Relaxed structures: Sc3Mo4

Films of Sc3Mo4 were cut with (001) or (101) faces. Each has the bulk's composition, and bare surfaces. The in-plane lattice was held at the bulk's, and all atoms relaxed.

The (001) surface of Sc3Mo4 (I4/mmm), 12.6 Å film, relaxed in r2SCAN:
7
Lattice="3.2079 0 0 0 3.2079 0 0 0 22.9787" pbc="T T F"
Sc 0 0 6.511
Mo 1.604 1.604 8.225
Mo 0 0 9.596
Sc 1.604 1.604 11.489
Mo 0 0 13.383
Mo 1.604 1.604 14.754
Sc 0 0 16.468

The (001) surface of Sc3Mo4 (I4/mmm), 12.6 Å film, relaxed in PBEsol:
7
Lattice="3.1736 0 0 0 3.1736 0 0 0 22.9787" pbc="T T F"
Sc 0 0 6.553
Mo 1.587 1.587 8.246
Mo 0 0 9.626
Sc 1.587 1.587 11.489
Mo 0 0 13.353
Mo 1.587 1.587 14.733
Sc 0 0 16.426

The (101) surface of Sc3Mo4 (I4/mmm), 9.4 Å film, relaxed in r2SCAN:
21
Lattice="12.9114 -0.0009 0 -0.3983 3.1831 0 0 0 21.978" pbc="T T F"
Mo 10.681 1.337 6.677
Sc 7.868 0.985 6.776
Sc 0.202 0.025 7.684
Mo 3.408 0.426 7.669
Mo 9.575 2.815 8.277
Sc 5.342 2.285 8.72
Mo 2.183 1.89 9.15
Mo 11.471 1.435 9.624
Sc 8.248 1.032 10.035
Mo 4.022 0.503 10.605
Sc 0.796 0.1 10.989
Mo 10.083 2.878 11.373
Sc 5.858 2.349 11.943
Mo 2.635 1.946 12.354
Mo 11.923 1.492 12.828
Sc 8.763 1.097 13.258
Mo 4.53 0.567 13.701
Sc 1.39 0.174 14.294
Mo 10.697 2.955 14.309
Sc 6.237 2.397 15.202
Mo 3.424 2.045 15.301

The (101) surface of Sc3Mo4 (I4/mmm), 9.4 Å film, relaxed in PBEsol:
21
Lattice="12.7802 0 0 -0.394 3.149 0 0 0 21.978" pbc="T T F"
Mo 10.571 1.323 6.712
Sc 7.788 0.975 6.807
Sc 0.206 0.026 7.698
Mo 3.385 0.424 7.698
Mo 9.468 2.784 8.311
Sc 5.292 2.261 8.743
Mo 2.141 1.867 9.176
Mo 11.37 1.423 9.626
Sc 8.158 1.021 10.051
Mo 3.979 0.498 10.606
Sc 0.788 0.099 10.989
Mo 9.983 2.848 11.372
Sc 5.804 2.325 11.927
Mo 2.593 1.924 12.352
Mo 11.821 1.479 12.802
Sc 8.671 1.085 13.235
Mo 4.495 0.562 13.667
Sc 1.37 0.171 14.28
Mo 10.577 2.923 14.28
Sc 6.174 2.372 15.171
Mo 3.391 2.024 15.266
